Relaxed structures: Sc2InN3

In strained Sc2InN3, one N atom in 15 (site 1 of 2) was replaced by C, O or S. All runs used one cell of 30 atoms, in which the atoms and the lattice normal to the strained plane relaxed.

Sc2InN3 (Immm), under +2.4% of biaxial strain in the (001) plane ({110} on the underlying cubic axes), relaxed in PBEsol (VASP):
{"group": "Immm", "cell": {"a": 3.297, "b": 4.648, "c": 9.459}, "sites": [["In", "2a", 0, 0, 0], ["N", "2d", 0, 0.5, 0], ["N", "4j", 0, 0.5, 0.3245], ["Sc", "4i", 0, 0, 0.3326]]}

C substituting for N (site 1 of 2) in Sc2InN3 (Immm), under +2.4% of biaxial strain in the (001) plane ({110} on the underlying cubic axes), 1 in 15, relaxed in PBEsol (VASP):
30
Lattice="2.3241 -4.9459 -4.726 2.3241 -4.9459 4.726 -4.6482 -6.5945 0" pbc="T T T"
Sc 0 -9.892 -3.151
N -2.32 -9.912 -3.081
Sc -0.001 -6.602 -3.136
N 2.324 -6.595 -3.035
N -0.015 -11.538 -1.667
N 0.015 -8.246 -1.667
N 0.004 -4.977 -1.666
Sc -2.32 -11.537 -1.593
Sc -2.311 -8.24 -1.573
Sc 2.32 -8.247 -1.593
In -0.011 -13.189 0.01
N 2.293 -13.198 0.001
N -2.298 -9.896 0.003
In 0 -9.892 0
N 2.298 -9.887 0.003
N -2.293 -6.585 0.001
In 0.011 -6.595 0.01
N 2.324 -6.595 0.012
In -0.002 -3.292 -0.03
Sc -2.322 -11.519 1.581
Sc 2.322 -8.265 1.581
Sc -2.323 -8.236 1.59
N -0.004 -4.926 1.645
N 0.006 -11.538 1.662
N -0.006 -8.245 1.662
N -2.328 -9.86 3.06
Sc 0 -9.892 3.147
C 2.324 -6.595 3.098
Sc -0.013 -6.598 3.153
In 2.326 -4.951 4.696

O substituting for N (site 1 of 2) in Sc2InN3 (Immm), under +2.4% of biaxial strain in the (001) plane ({110} on the underlying cubic axes), 1 in 15, relaxed in PBEsol (VASP):
30
Lattice="2.3241 -4.9459 -4.7382 2.3241 -4.9459 4.7382 -4.6482 -6.5945 0" pbc="T T T"
In -2.317 -11.489 -4.685
Sc 0 -9.892 -3.162
Sc 0.012 -6.594 -3.17
N -2.324 -9.873 -3.069
N 2.324 -6.595 -3.111
N 0.003 -4.92 -1.651
N 0.013 -11.54 -1.65
Sc -2.26 -8.237 -1.582
N -0.013 -8.243 -1.65
Sc 2.332 -8.249 -1.575
Sc 2.316 -4.94 -1.575
In -0.005 -13.183 -0.001
N -2.346 -9.891 0
In 0 -9.892 0.005
N 2.346 -9.892 0
N -2.347 -6.607 -0.009
In 0.005 -6.601 -0.001
N 2.324 -6.595 0.007
N -2.301 -3.285 -0.009
In -0.007 -3.349 0.053
Sc -2.318 -11.514 1.558
Sc 2.318 -8.27 1.558
Sc -2.336 -8.244 1.568
N -0.004 -11.544 1.652
N 0.004 -8.24 1.652
N 0 -4.965 1.669
O 2.324 -6.595 3.042
N -2.327 -9.917 3.087
Sc 0 -9.892 3.153
Sc -0.064 -6.601 3.156

S substituting for N (site 1 of 2) in Sc2InN3 (Immm), under +2.4% of biaxial strain in the (001) plane ({110} on the underlying cubic axes), 1 in 15, relaxed in PBEsol (VASP):
30
Lattice="2.3241 -4.9459 -4.818 2.3241 -4.9459 4.818 -4.6482 -6.5945 0" pbc="T T T"
In -2.286 -11.396 -4.697
Sc 0 -9.892 -3.235
Sc 0.035 -6.605 -3.23
N -2.311 -9.868 -3.111
N 2.324 -6.595 -3.125
N -0.03 -11.536 -1.688
N 0.03 -8.247 -1.688
N 0.003 -4.955 -1.697
Sc -2.125 -8.223 -1.61
Sc 2.35 -8.236 -1.614
Sc 2.298 -4.953 -1.614
In -0.03 -13.173 0.014
N 2.299 -13.2 -0.003
N -2.315 -9.874 -0.011
In 0 -9.892 0.007
N 2.315 -9.909 -0.011
N -2.299 -6.584 -0.003
In 0.03 -6.61 0.014
N 2.324 -6.595 -0.011
In -0.038 -3.441 0.121
Sc -2.28 -11.398 1.494
Sc 2.28 -8.386 1.494
Sc -2.359 -8.232 1.588
N 0.007 -11.536 1.675
N -0.007 -8.248 1.675
N -0.013 -4.97 1.707
N -2.327 -9.883 3.121
Sc 0 -9.892 3.205
Sc -0.199 -6.614 3.208
S 2.324 -6.595 3.208
